Relaxed structures: SiP

Biaxial strain was applied to SiP in the (0001) plane. Positive strain is tensile. The atoms and the rest of the lattice relaxed, so that the only stress is the imposed one.

SiP (P-3m1), relaxed in r2SCAN+D3(BJ) (VASP):
{"group": "P-3m1", "cell": {"a": 3.52, "c": 7.61}, "sites": [["P", "2d", "1/3", "2/3", 0.2815], ["Si", "2c", 0, 0, 0.1529]]}

SiP (P-3m1), relaxed in LDA (ABINIT):
{"group": "P-3m1", "cell": {"a": 3.498, "c": 7.419}, "sites": [["P", "2d", "1/3", "2/3", 0.2905], ["Si", "2c", 0, 0, 0.1561]]}

SiP (P-3m1), relaxed in r2SCAN+D4 (VASP):
{"group": "P-3m1", "cell": {"a": 3.523, "c": 7.687}, "sites": [["P", "2d", "1/3", "2/3", 0.279], ["Si", "2c", 0, 0, 0.1515]]}

SiP (P-3m1), -1% biaxial strain in the (0001) plane, relaxed in r2SCAN+D3(BJ) (VASP):
{"group": "P-3m1", "cell": {"a": 3.485, "c": 7.675}, "sites": [["P", "2d", "1/3", "2/3", 0.2813], ["Si", "2c", 0, 0, 0.1517]]}

SiP (P-3m1), -1% biaxial strain in the (0001) plane, relaxed in rev-vdW-DF2 (VASP):
{"group": "P-3m1", "cell": {"a": 3.508, "c": 7.606}, "sites": [["P", "2d", "1/3", "2/3", 0.2881], ["Si", "2c", 0, 0, 0.154]]}

SiP (P-3m1), -1% biaxial strain in the (0001) plane, relaxed in LDA (ABINIT):
{"group": "P-3m1", "cell": {"a": 3.463, "c": 7.528}, "sites": [["P", "2d", "1/3", "2/3", 0.2885], ["Si", "2c", 0, 0, 0.154]]}

SiP (P-3m1), -0.5% biaxial strain in the (0001) plane, relaxed in r2SCAN+D3(BJ) (VASP):
{"group": "P-3m1", "cell": {"a": 3.503, "c": 7.642}, "sites": [["P", "2d", "1/3", "2/3", 0.2814], ["Si", "2c", 0, 0, 0.1523]]}

SiP (P-3m1), -0.5% biaxial strain in the (0001) plane, relaxed in rev-vdW-DF2 (VASP):
{"group": "P-3m1", "cell": {"a": 3.525, "c": 7.561}, "sites": [["P", "2d", "1/3", "2/3", 0.2889], ["Si", "2c", 0, 0, 0.1549]]}

SiP (P-3m1), -0.5% biaxial strain in the (0001) plane, relaxed in LDA (ABINIT):
{"group": "P-3m1", "cell": {"a": 3.48, "c": 7.478}, "sites": [["P", "2d", "1/3", "2/3", 0.2893], ["Si", "2c", 0, 0, 0.1549]]}

SiP (P-3m1), +0.5% biaxial strain in the (0001) plane, relaxed in r2SCAN+D3(BJ) (VASP):
{"group": "P-3m1", "cell": {"a": 3.538, "c": 7.576}, "sites": [["P", "2d", "1/3", "2/3", 0.2818], ["Si", "2c", 0, 0, 0.1536]]}

SiP (P-3m1), +0.5% biaxial strain in the (0001) plane, relaxed in rev-vdW-DF2 (VASP):
{"group": "P-3m1", "cell": {"a": 3.561, "c": 7.49}, "sites": [["P", "2d", "1/3", "2/3", 0.2893], ["Si", "2c", 0, 0, 0.1562]]}

SiP (P-3m1), +0.5% biaxial strain in the (0001) plane, relaxed in LDA (ABINIT):
{"group": "P-3m1", "cell": {"a": 3.515, "c": 7.343}, "sites": [["P", "2d", "1/3", "2/3", 0.2925], ["Si", "2c", 0, 0, 0.1577]]}

SiP (P-3m1), +0.5% biaxial strain in the (0001) plane, relaxed in r2SCAN+D4 (VASP):
{"group": "P-3m1", "cell": {"a": 3.541, "c": 7.653}, "sites": [["P", "2d", "1/3", "2/3", 0.2791], ["Si", "2c", 0, 0, 0.1521]]}

SiP (P-3m1), +1% biaxial strain in the (0001) plane, relaxed in r2SCAN+D3(BJ) (VASP):
{"group": "P-3m1", "cell": {"a": 3.555, "c": 7.541}, "sites": [["P", "2d", "1/3", "2/3", 0.282], ["Si", "2c", 0, 0, 0.1542]]}

SiP (P-3m1), +1% biaxial strain in the (0001) plane, relaxed in rev-vdW-DF2 (VASP):
{"group": "P-3m1", "cell": {"a": 3.579, "c": 7.437}, "sites": [["P", "2d", "1/3", "2/3", 0.2905], ["Si", "2c", 0, 0, 0.1573]]}

SiP (P-3m1), +1% biaxial strain in the (0001) plane, relaxed in LDA (ABINIT):
{"group": "P-3m1", "cell": {"a": 3.533, "c": 7.048}, "sites": [["P", "2d", "1/3", "2/3", 0.3042], ["Si", "2c", 0, 0, 0.1647]]}

SiP (P-3m1), +1% biaxial strain in the (0001) plane, other dimensions held, relaxed in r2SCAN+D3(BJ) (VASP):
{"group": "P-3m1", "cell": {"a": 3.555, "c": 7.609}, "sites": [["P", "2d", "1/3", "2/3", 0.2798], ["Si", "2c", 0, 0, 0.153]]}

SiP (P-3m1), +1% biaxial strain in the (0001) plane, other dimensions held, relaxed in rev-vdW-DF2 (VASP):
{"group": "P-3m1", "cell": {"a": 3.579, "c": 7.527}, "sites": [["P", "2d", "1/3", "2/3", 0.2874], ["Si", "2c", 0, 0, 0.1556]]}

SiP (P-3m1), +1% biaxial strain in the (0001) plane, other dimensions held, relaxed in LDA (ABINIT):
{"group": "P-3m1", "cell": {"a": 3.533, "c": 7.422}, "sites": [["P", "2d", "1/3", "2/3", 0.2885], ["Si", "2c", 0, 0, 0.1561]]}
